Computed properties of TiMo2 (I4/mmm)

TiMo2 was modelled from WMo2 (I4/mmm; itself made from Mo by substitution) by replacing W by Ti.

How was it computed?
PBE: plane-wave DFT (VASP), gave the structure
PET-OMAD-S: machine-learned potential, relaxed for itself

Computing times, on virtual CPUs of a shared server
Method | k-points | One run
PBE (VASP) | 13×13×13 | 65 s on 1 CPU
r2SCAN (VASP) | 13×13×13 | 3.5 min on 1 CPU
PET-OMAD-S | n/a | under 1 s on 1 CPU
One run is the wall time to compute the 3-atom cell from scratch, at fixed geometry with those k-points, plus any analysis of its bands, orbitals and charges, which differs between methods.

The plasma energy is the unscreened one, from the bands' slopes on the Fermi surface, which was sampled on a fine grid of its own, and not on the k-mesh. It is not the plasmon's energy, which is shifted by transitions between bands. Among metals that have been measured, Drude fits to optical data mostly come within 10% of such values for simple and noble metals. They are up to about 40% lower for transition metals and their compounds, and lower still for strongly correlated ones. The mean over directions is a root mean square, and can be far from the value in any one direction: here the values in the basal plane and along c differ by a factor of up to 1.5. The product ρλ of resistivity and mean free path follows from the Fermi surface alone, which was sampled on a fine grid of its own, and not on the k-mesh. It assumes one mean free path λ for all electrons, and gives neither ρ nor λ by itself. The smaller it is, the less resistivity a thin film's or wire's surfaces add. As a guide to real films it is rough: among metals that have been measured, fits to resistivity against thickness match it for some, and are larger for most, at times tenfold. The mean over directions is a harmonic one, and can be far from the value in any one direction: here the values in the basal plane and along c differ by a factor of up to 2.4.

Where are the atoms?
The crystal is tetragonal, I4/mmm (No. 139), with a = 3.146 Å, c = 9.606 Å. Its sites are Mo 4e (0, 0, 0.327); Ti 2a (0, 0, 0).

What does the calculation predict?
Property | Method and value
Formation energy (eV/atom) | PBE gives −0.153, PET-OMAD-S gives −0.172
Volume per atom (Å³) | PBE gives 15.85, PET-OMAD-S gives 15.34
Drude plasma energy (mean over directions), in eV | PBE gives 6.11
Resistivity times mean free path, ρλ (mean over directions), in 10⁻¹⁶ Ω m² | PBE gives 7.70

It has no band gap in PBE, and the states at the Fermi level are mainly Mo d and Ti d.

What has been measured?
A sample of this composition has been made, with a cell that fits Im-3m (quoted by Blazina et al., 1982).

What is known of its stability?
At 0 K, PBE finds no imaginary vibration at the zone centre.